Orthorhombic Na5GdO4 from first principles

The starting structure is Materials Project mp-755832.

VASP relaxed the atoms and the lattice in PBE+U, with PBE PAW potentials (O, Na_pv, Gd), a 520 eV cutoff, Gaussian smearing of 0.05 eV, U = 6 eV on Gd f and 3×3×4 k-points along the computed cell's own vectors. The spins are collinear and spin–orbit coupling is left out, so no moment has an orbital part. An atom's moment is the part within a sphere round it, so the atoms' moments needn't add up to the cell's. In a test, a search of spin orders like the one below ended with antiparallel spins for three in four known antiferromagnets, and with parallel ones for seven in eight ferromagnets.

Computing times, on virtual CPUs of a shared Intel Xeon server
Method | k-points | Work | Runs | Total CPU time
PBE+U (VASP) | 3×3×4 | 1 cell of 20 atoms, relaxed | 3 | 93 min
A total includes any relaxation, mostly from another method's geometry, and further runs for band edges, spin states, other properties or references, whose cells and meshes can differ.

The PBE+U formation energy is against the pure elements, each relaxed by the same method. It includes the fitted corrections of Wang et al. (2021) that the Materials Project uses: −0.687 eV for each O. In a test on known compounds, such values lay typically 0.05 eV per atom from measured enthalpies, and over 0.18 in one case of ten. It doesn't show whether the crystal is stable against other compounds.

Property | Method and value
Net spin moment of the 20-atom cell | PBE+U gives 14.00 μB
Formation energy | PBE+U gives −2.051 eV/atom
Volume | PBE+U gives 16.90 Å³ per atom

In PBE+U the state given has parallel spins, and a gap at the computed k-points. Its spins started with sizes of 7 μB on Gd. The crystal was first relaxed from a start with parallel spins, and one other pattern of signs was then tried at that geometry. The first state is the one given. The other had antiparallel spins that cancel, and lay within 1 meV per atom of Gd of it, above or below. So small a difference leaves the true order open. The relaxation kept the symmetry of the atoms and their starting spins. Any distortions of under 0.02 Å were then averaged out.

The crystal is orthorhombic, Pmmn (No. 59, origin choice 1), with a = 7.605 Å, b = 7.949 Å, c = 5.592 Å. These and the sites are of the conventional cell, and the computed one has 20 atoms.

Element | Site | Position | Spin moment in PBE+U (μB)
O | 4e | 0, 0.2346, 0.9894 | −0.02
O | 4f | 0.2392, 0, 0.5658 | −0.02
Na | 8g | 0.2399, 0.1912, 0.2536 | 0.00
Na | 2b | 0, 1/2, 0.2140 | 0.00
Gd | 2a | 0, 0, 0.7783 | 6.86